K5H4F (R-3m)

The starting structure is a calculated one from the Alexandria database (agm003655033).

Method
We optimised the atoms and lattice with plane-wave HSE06 in our DFT code, keeping the symmetry. We then ran mTASK (VASP) on the result. For comparison we relaxed it with r2SCAN (our DFT code) and the machine-learned potential SevenNet-0.

Computing times, on virtual CPUs of a shared AMD EPYC server
Method | k-points | One run
HSE06 (our DFT code) | 4×4×4 | 30 s on 2 CPUs
r2SCAN (our DFT code) | 7×7×7 | 67 s on 1 CPU
mTASK (VASP) | 7×7×7 | not given
r2SCAN+D3(BJ) (our DFT code) | 7×7×7 | 38 s on 1 CPU
r2SCAN0 (VASP) | 4×4×4 | not given
SevenNet-0 | n/a | under 1 s on 1 CPU
One run is the wall time to compute the 10-atom cell from scratch, at fixed geometry with those k-points, plus any analysis of its bands, orbitals and charges, which differs between methods. Semilocal runs correct the energies, forces and stresses of HSE06 (our DFT code) for a coarse k-mesh, and a single run's time leaves them out.

mTASK is a more strongly nonlocal form of the meta-GGA TASK, made for the gaps of low-dimensional materials. The HSE06 k-mesh is coarse, which can put its gap about 0.05 eV off.

Structure
The crystal is trigonal, R-3m (No. 166, hexagonal axes), with a = 3.957 Å, c = 48.540 Å. Its sites are H 6c (0, 0, 0.1019), 6c (0, 0, 0.2993); F 3b (0, 0, 1/2); K 3a (0, 0, 0), 6c (0, 0, 0.1975), 6c (0, 0, 0.4013).

Stability
At 0 K, HSE06 finds no imaginary vibration at the zone centre.

Properties
Property | Method and value
Band gap (eV) | HSE06 gives 4.54, r2SCAN gives 3.91, mTASK gives 8.91
Formation energy (eV/atom) | HSE06 gives −0.734, r2SCAN gives −0.814, SevenNet-0 gives −0.699
Volume per atom (Å³) | HSE06 gives 21.94, r2SCAN gives 21.63, SevenNet-0 gives 22.29
Bulk modulus (GPa) | SevenNet-0 gives 21
Harmonic-mean electron mass (m_e) | r2SCAN gives 0.557
Harmonic-mean hole mass (m_e) | r2SCAN gives 2.39
Shear modulus (GPa) | SevenNet-0 gives 11
Debye temperature from elasticity (K) | SevenNet-0 gives 300
Highest TO phonon at Γ (cm⁻¹) | HSE06 gives 802, r2SCAN gives 811, SevenNet-0 gives 683

In HSE06 the gap is indirect.